Relaxed structures: Ag3BrI2

Films of Ag3BrI2 with (010) faces were cut to different thicknesses. Each has the bulk's composition, and bare surfaces. Indices refer to the conventional cell of the ordered crystal (Imm2). On the cubic axes of the simpler crystal in which Br and I aren't told apart, (010) is of the type {110}. The in-plane lattice was held at the bulk's, and all atoms relaxed.

Ag3BrI2 (Imm2), relaxed in HSE06:
{"group": "Imm2", "cell": {"a": 4.617, "b": 13.837, "c": 6.485}, "sites": [["Ag", "2a", 0, 0, 0.9991], ["Ag", "4d", 0, 0.337, 0.0214], ["Br", "2b", 0, 0.5, 0.2647], ["I", "4d", 0, 0.1648, 0.2633]]}

The (010) surface of Ag3BrI2 (Imm2), 6.7 Å film, relaxed in r2SCAN:
6
Lattice="6.4088 0 0 0 4.5953 0 0 0 17.437" pbc="T T F"
I 4.924 2.155 6.242
Ag 6.106 4.422 7.267
Br 1.917 0.182 8.718
Ag 3.793 2.747 8.718
Ag 6.106 4.422 10.17
I 4.924 2.155 11.195

The (010) surface of Ag3BrI2 (Imm2), 6.7 Å film, relaxed in PBEsol:
6
Lattice="6.306 0.0002 0 0.0001 4.5053 0 0 0 17.437" pbc="T T F"
I 4.837 2.104 6.277
Ag 6.005 4.332 7.29
Br 1.885 0.177 8.718
Ag 3.756 2.72 8.718
Ag 6.005 4.332 10.147
I 4.837 2.104 11.159

The (010) surface of Ag3BrI2 (Imm2), 6.7 Å film, relaxed in HSE06 (doubtful):
6
Lattice="6.4852 0 0 0 4.6174 0 0 0 17.437" pbc="T T F"
I 5.007 2.302 6.277
Ag 6.276 4.609 7.121
Br 1.929 0.01 8.718
Ag 3.606 2.329 8.718
Ag 6.276 4.609 10.316
I 5.007 2.302 11.16

The (010) surface of Ag3BrI2 (Imm2), 13.5 Å film, relaxed in r2SCAN:
12
Lattice="6.4088 0 0 0 4.5953 0 0 0 24.1847" pbc="T T F"
I 5.045 2.02 6.347
Ag 5.884 4.293 7.687
Ag 3.509 2.656 8.56
Br 1.914 0.226 8.73
Ag 0.103 4.58 10.694
I 4.906 2.308 11.022
I 1.701 0.01 13.163
Ag 3.308 2.283 13.491
Br 5.118 2.524 15.454
Ag 0.305 0.358 15.625
Ag 2.679 1.995 16.498
I 1.841 4.318 17.837

The (010) surface of Ag3BrI2 (Imm2), 13.5 Å film, relaxed in PBEsol:
12
Lattice="6.306 0.0002 0 0.0001 4.5053 0 0 0 24.1847" pbc="T T F"
I 4.969 1.986 6.464
Ag 5.762 4.223 7.813
Ag 3.461 2.587 8.653
Br 1.892 0.215 8.786
Ag 0.104 4.496 10.716
I 4.831 2.263 11.064
I 1.678 0.01 13.121
Ag 3.257 2.243 13.469
Br 5.045 2.467 15.399
Ag 0.308 0.334 15.532
Ag 2.608 1.97 16.372
I 1.816 4.238 17.721

The (010) surface of Ag3BrI2 (Imm2), 20.2 Å film, relaxed in r2SCAN:
18
Lattice="6.4088 0 0 0 4.5953 0 0 0 30.9324" pbc="T T F"
I 5.08 2.015 6.287
Ag 5.901 4.289 7.642
Ag 3.507 2.66 8.465
Br 1.928 0.227 8.69
Ag 0.149 4.549 10.684
I 4.922 2.282 10.924
I 1.641 0.024 13.178
Ag 3.282 2.326 13.266
Ag 6.379 0.007 15.466
Br 4.886 2.308 15.466
Ag 3.282 2.326 17.667
I 1.641 0.024 17.754
I 4.922 2.282 20.008
Ag 0.149 4.549 20.249
Br 1.928 0.227 22.242
Ag 3.507 2.66 22.467
Ag 5.901 4.289 23.29
I 5.08 2.015 24.645

The (010) surface of Ag3BrI2 (Imm2), 20.2 Å film, relaxed in PBEsol:
18
Lattice="6.306 0.0002 0 0.0001 4.5053 0 0 0 30.9324" pbc="T T F"
I 5.011 1.972 6.481
Ag 5.783 4.21 7.847
Ag 3.46 2.591 8.63
Br 1.911 0.217 8.817
Ag 0.147 4.468 10.766
I 4.851 2.24 11.035
I 1.607 0.027 13.217
Ag 3.217 2.283 13.306
Ag 6.283 0.013 15.466
Br 4.802 2.269 15.466
Ag 3.217 2.283 17.626
I 1.607 0.027 17.715
I 4.851 2.24 19.897
Ag 0.147 4.468 20.166
Br 1.911 0.217 22.116
Ag 3.46 2.591 22.302
Ag 5.783 4.21 23.085
I 5.011 1.972 24.452
